Relaxed structures: HfZrCN

In HfZrCN, every Zr atom was replaced by Ti or Nb. Each began in the structure of HfZrCN, and the atoms and the lattice relaxed within its symmetry.

HfZrCN (I41md), relaxed in PBEsol (our DFT code):
{"group": "I4_1md", "cell": {"a": 4.579, "c": 9.196}, "sites": [["C", "4a", 0, 0, 0.2521], ["Hf", "4a", 0, 0, 0.4982], ["N", "4a", 0, 0, 0.748], ["Zr", "4a", 0, 0, 0.0018]]}

HfZrCN (I41md), relaxed in optB88-vdW (VASP):
{"group": "I4_1md", "cell": {"a": 4.617, "c": 9.275}, "sites": [["C", "4a", 0, 0, 0.2525], ["Hf", "4a", 0, 0, 0.4978], ["N", "4a", 0, 0, 0.7475], ["Zr", "4a", 0, 0, 0.0023]]}

HfZrCN (I41md), relaxed in mBEEF (VASP):
{"group": "I4_1md", "cell": {"a": 4.583, "c": 9.216}, "sites": [["C", "4a", 0, 0, 0.2528], ["Hf", "4a", 0, 0, 0.4969], ["N", "4a", 0, 0, 0.7472], ["Zr", "4a", 0, 0, 0.0031]]}

HfZrCN (I41md), relaxed in r2SCAN+SOC (our DFT code):
{"group": "I4_1md", "cell": {"a": 4.609, "c": 9.262}, "sites": [["C", "4a", 0, 0, 0.2525], ["Hf", "4a", 0, 0, 0.4973], ["N", "4a", 0, 0, 0.7475], ["Zr", "4a", 0, 0, 0.0026]]}

HfZrCN (I41md), relaxed in HISS (our DFT code):
{"group": "I4_1md", "cell": {"a": 4.589, "c": 9.226}, "sites": [["C", "4a", 0, 0, 0.2519], ["Hf", "4a", 0, 0, 0.4969], ["N", "4a", 0, 0, 0.7482], ["Zr", "4a", 0, 0, 0.003]]}

HfZrCN (I41md), relaxed in HSE06 (our DFT code):
{"group": "I4_1md", "cell": {"a": 4.598, "c": 9.243}, "sites": [["C", "4a", 0, 0, 0.2519], ["Hf", "4a", 0, 0, 0.4972], ["N", "4a", 0, 0, 0.7481], ["Zr", "4a", 0, 0, 0.0028]]}

HfTiCN (I41md), relaxed in PBEsol (our DFT code):
{"group": "I4_1md", "cell": {"a": 4.42, "c": 8.842}, "sites": [["C", "4a", 0, 0, 0.2455], ["Hf", "4a", 0, 0, 0.4988], ["N", "4a", 0, 0, 0.7529], ["Ti", "4a", 0, 0, 0.0027]]}

HfTiCN (I41md), relaxed in r2SCAN+SOC (our DFT code):
{"group": "I4_1md", "cell": {"a": 4.446, "c": 8.906}, "sites": [["C", "4a", 0, 0, 0.246], ["Hf", "4a", 0, 0, 0.498], ["N", "4a", 0, 0, 0.7522], ["Ti", "4a", 0, 0, 0.0039]]}

HfTiCN (I41md), relaxed in HISS (our DFT code):
{"group": "I4_1md", "cell": {"a": 4.424, "c": 8.849}, "sites": [["C", "4a", 0, 0, 0.2446], ["Hf", "4a", 0, 0, 0.4973], ["N", "4a", 0, 0, 0.7535], ["Ti", "4a", 0, 0, 0.0047]]}

HfTiCN (I41md), relaxed in HSE06 (our DFT code):
{"group": "I4_1md", "cell": {"a": 4.436, "c": 8.874}, "sites": [["C", "4a", 0, 0, 0.2448], ["Hf", "4a", 0, 0, 0.4977], ["N", "4a", 0, 0, 0.7533], ["Ti", "4a", 0, 0, 0.0042]]}

HfNbCN (I41md), relaxed in r2SCAN (our DFT code):
{"group": "I4_1md", "cell": {"a": 4.508, "c": 9.083}, "sites": [["C", "4a", 0, 0, 0.2507], ["Hf", "4a", 0, 0, 0.4942], ["N", "4a", 0, 0, 0.7466], ["Nb", "4a", 0, 0, 0.0085]]}

HfNbCN (I41md), relaxed in optB88-vdW (VASP):
{"group": "I4_1md", "cell": {"a": 4.517, "c": 9.091}, "sites": [["C", "4a", 0, 0, 0.2509], ["Hf", "4a", 0, 0, 0.4951], ["N", "4a", 0, 0, 0.7467], ["Nb", "4a", 0, 0, 0.0073]]}

HfNbCN (I41md), relaxed in mBEEF (VASP):
{"group": "I4_1md", "cell": {"a": 4.474, "c": 9.034}, "sites": [["C", "4a", 0, 0, 0.251], ["Hf", "4a", 0, 0, 0.4934], ["N", "4a", 0, 0, 0.7461], ["Nb", "4a", 0, 0, 0.0095]]}

HfNbCN (I41md), relaxed in r2SCAN+SOC (our DFT code):
{"group": "I4_1md", "cell": {"a": 4.507, "c": 9.08}, "sites": [["C", "4a", 0, 0, 0.2508], ["Hf", "4a", 0, 0, 0.4942], ["N", "4a", 0, 0, 0.7465], ["Nb", "4a", 0, 0, 0.0085]]}

HfNbCN (I41md), relaxed in HISS (our DFT code):
{"group": "I4_1md", "cell": {"a": 4.479, "c": 9.027}, "sites": [["C", "4a", 0, 0, 0.2503], ["Hf", "4a", 0, 0, 0.4934], ["N", "4a", 0, 0, 0.7475], ["Nb", "4a", 0, 0, 0.0088]]}

HfNbCN (I41md), relaxed in HSE06 (our DFT code):
{"group": "I4_1md", "cell": {"a": 4.492, "c": 9.047}, "sites": [["C", "4a", 0, 0, 0.2502], ["Hf", "4a", 0, 0, 0.494], ["N", "4a", 0, 0, 0.7474], ["Nb", "4a", 0, 0, 0.0084]]}

HfTiCN (I41md), held on the lattice of HfZrCN, relaxed in r2SCAN (our DFT code):
{"group": "I4_1md", "cell": {"a": 4.611, "c": 9.265}, "sites": [["C", "4a", 0, 0, 0.2472], ["Hf", "4a", 0, 0, 0.4963], ["N", "4a", 0, 0, 0.7496], ["Ti", "4a", 0, 0, 0.0068]]}

HfTiCN (I41md), held on the lattice of HfZrCN, relaxed in PBEsol (our DFT code):
{"group": "I4_1md", "cell": {"a": 4.579, "c": 9.196}, "sites": [["C", "4a", 0, 0, 0.2468], ["Hf", "4a", 0, 0, 0.4973], ["N", "4a", 0, 0, 0.7505], ["Ti", "4a", 0, 0, 0.0054]]}

HfTiCN (I41md), held on the lattice of HfZrCN, relaxed in r2SCAN+SOC (our DFT code):
{"group": "I4_1md", "cell": {"a": 4.609, "c": 9.262}, "sites": [["C", "4a", 0, 0, 0.2473], ["Hf", "4a", 0, 0, 0.4963], ["N", "4a", 0, 0, 0.7495], ["Ti", "4a", 0, 0, 0.0069]]}

HfTiCN (I41md), held on the lattice of HfZrCN, relaxed in HISS (our DFT code):
{"group": "I4_1md", "cell": {"a": 4.589, "c": 9.226}, "sites": [["C", "4a", 0, 0, 0.2457], ["Hf", "4a", 0, 0, 0.4953], ["N", "4a", 0, 0, 0.7508], ["Ti", "4a", 0, 0, 0.0081]]}

HfTiCN (I41md), held on the lattice of HfZrCN, relaxed in HSE06 (our DFT code):
{"group": "I4_1md", "cell": {"a": 4.598, "c": 9.243}, "sites": [["C", "4a", 0, 0, 0.2459], ["Hf", "4a", 0, 0, 0.4958], ["N", "4a", 0, 0, 0.7507], ["Ti", "4a", 0, 0, 0.0075]]}
